Relaxed structures: Si2GeC

One point defect at a time was put into Si2GeC: C vacancy (site 2 of 3); C-on-Si antisite (site 4 of 6). The perfect cell has 36 atoms. Its lattice was held, and the atoms relaxed.

Si2GeC (P1), relaxed in PBEsol (GPAW):
36
Lattice="-7.3776 -2.468 -0.0425 0.0412 -2.4644 7.4007 -0.0108 9.9044 0.0156" pbc="T T T"
Ge -4.907 -0.016 0.004
C -7.272 2.483 0.088
Si -6.249 6.19 0.838
Si -6.438 1.223 1.229
Si -3.763 4.076 1.162
Si -1.181 5.893 1.254
Si -3.395 -1.038 1.441
Si -1.098 1.089 1.402
Ge -4.867 2.458 2.434
C -0.089 2.492 2.397
C -2.499 4.948 2.393
Ge -4.935 7.421 2.45
Ge -7.359 4.943 2.468
C -2.336 0.005 2.578
Si -1.313 3.713 3.328
Si -6.205 -0.869 3.609
Si -1.503 -1.254 3.719
Si -3.623 0.947 3.701
Si -5.848 3.921 3.904
Si -3.551 6.048 3.866
C -2.531 -2.454 4.845
C -4.941 0.002 4.84
Ge -7.309 -2.488 4.881
Ge 0.001 4.944 4.94
Ge -2.423 2.465 4.958
C -4.789 4.964 5.041
Si -3.755 -1.233 5.776
Si -6.065 -3.998 6.149
Si -1.28 6.558 6.115
Si -3.955 3.705 6.182
Si -5.992 1.102 6.313
Si -0.912 1.443 6.394
C -4.984 2.505 7.308
C -0.016 7.429 7.346
Ge -2.441 -0.002 7.387
Ge -2.384 4.939 7.387

A neutral C vacancy (site 2 of 3) in Si2GeC (P1), 36-atom cell, relaxed in PBEsol (GPAW):
35
Lattice="-7.3776 -2.468 -0.0425 0.0412 -2.4644 7.4007 -0.0108 9.9044 0.0156" pbc="T T T"
C -7.283 -2.449 0.078
C -7.236 2.455 0.082
Si -6.199 6.177 1.001
Si -6.354 1.185 1.169
Si -3.783 4 1.152
Si -1.18 5.83 1.238
Si -3.289 -1.004 1.3
Si -1.026 1.116 1.404
C -2.469 4.813 2.282
C -0.008 2.478 2.387
C -2.337 0.096 2.474
Ge -5.013 2.528 2.504
Ge -4.717 7.366 2.508
Ge -0.217 7.456 2.62
Si -1.299 3.663 3.293
Si -6.136 -0.878 3.597
Si -3.684 0.987 3.626
Si -1.777 -1.112 3.855
Si -3.42 5.822 3.947
Si -6.115 3.923 4.013
Ge -7.309 -2.539 4.846
C -5.001 0.091 4.824
Ge -2.443 2.425 4.921
C -4.938 4.842 5.083
Ge -0.272 4.881 5.151
Si -3.604 -1.084 5.519
Si -6.049 -4.006 6.198
Si -3.998 3.651 6.173
Si -1.238 6.955 6.219
Si -6.01 1.107 6.313
Si -0.898 1.451 6.37
Ge -4.706 -2.415 7.213
Ge -2.241 4.872 7.2
Ge -2.422 -0.055 7.345
C -4.991 2.48 7.358

A neutral C-on-Si antisite (site 4 of 6) in Si2GeC (P1), 36-atom cell, relaxed in PBEsol (GPAW) (doubtful: the result may have an error that comes from the set-up or the analysis):
36
Lattice="-7.3776 -2.468 -0.0425 0.0412 -2.4644 7.4007 -0.0108 9.9044 0.0156" pbc="T T T"
Ge -4.992 -0.106 0.011
Ge -2.504 2.454 0.029
C -7.275 2.494 0.089
Si -6.321 6.192 0.729
Si -6.458 1.221 1.23
Si -3.786 4.088 1.185
Si -1.183 5.95 1.205
Si -3.372 -1.027 1.42
Si -1.183 1.091 1.507
C -0.095 2.526 2.445
Ge -7.358 4.982 2.439
C -2.492 4.981 2.362
Ge -4.909 7.41 2.397
Ge -4.896 2.437 2.464
C -2.4 -0.028 2.681
Si -1.315 3.774 3.355
Si -6.165 -0.862 3.59
Si -1.482 -1.295 3.793
Si -3.653 0.947 3.771
Si -5.872 3.942 3.902
Si -3.482 6.049 3.891
Ge -7.285 -2.461 4.859
C -4.93 -0.022 4.883
Ge -2.416 2.483 4.974
C -4.749 4.964 4.991
Ge -0.1 5.116 5.036
C -2.345 7.294 5.027
Si -3.722 -1.324 5.843
Si -6.113 -4.074 6.05
C -1.251 6.509 6.09
Si -3.899 3.773 6.197
Si -6 1.13 6.318
Si -0.91 1.425 6.404
C -0.144 7.209 7
C -4.956 2.535 7.305
Ge -2.246 5.147 7.267
